Crystal record: InGa4As3NSb (Cm)

This crystal was built from InGa4As4Sb (Cm; itself made from GaAs by substitution) by replacing 25% of the As by N in an ordered pattern.

How was it computed?
Structure relaxed by r2SCAN in our DFT code. Relaxed separately: PBEsol (our DFT code) and the machine-learned potential PET-OMAD-S.

Computing times, on virtual CPUs of a shared AMD EPYC server
Method | k-points | One run
r2SCAN (our DFT code) | 8×8×8 | 6.3 min on 2 CPUs
r2SCAN (VASP) | 8×8×8 | not given
PBEsol (our DFT code) | 8×8×8 | 3 min on 2 CPUs
r2SCAN+SOC (our DFT code) | 8×8×8 | 3.9 min on 6 CPUs
SCAN+rVV10 (VASP) | 8×8×8 | not given
HSE06 (our DFT code) | 8×8×8 | 3.9 min on 16 CPUs
PET-OMAD-S | n/a | under 1 s on 1 CPU
One run is the wall time to compute the 10-atom cell from scratch, at fixed geometry with those k-points, plus any analysis of its bands, orbitals and charges, which differs between methods.

Where are the atoms?
data_InGa4As3NSb
_symmetry_space_group_name_H-M 'Cm'
_symmetry_Int_Tables_number 8
_cell_length_a 13.06
_cell_length_b 3.997
_cell_length_c 9.736
_cell_angle_alpha 90
_cell_angle_beta 119.54
_cell_angle_gamma 90
loop_
_atom_site_label
_atom_site_fract_x
_atom_site_fract_y
_atom_site_fract_z
Ga1 0.9855 0 0.9999
Ga2 0.8119 0 0.2517
Ga3 0.6303 0 0.3979
Ga4 0.1925 0 0.7904
N1 0.7946 0 0.4415
As1 0.601 0 0.6326
As2 0.3927 0 0.8423
As3 0.0098 0 0.2658
In1 0.3775 0 0.561
Sb1 0.2042 0 0.067

In has 2 As at 2.65 and 2 N at 2.30 Å.

What does the calculation predict?
Property | r2SCAN | PBEsol | PET-OMAD-S
Formation energy (eV/atom) | −0.293 | −0.176 | −0.182
Volume per atom (Å³) | 22.11 | 21.94 | 21.96
Bulk modulus (GPa) | n/a | n/a | 68

It has no band gap in r2SCAN.

What is known of its stability?
At 0 K, PET-OMAD-S finds no imaginary vibration in a supercell of 40 atoms. Its r2SCAN energy of mixing from InGa4As4Sb and InGa4N4Sb in the Cm structure is +39 meV/atom.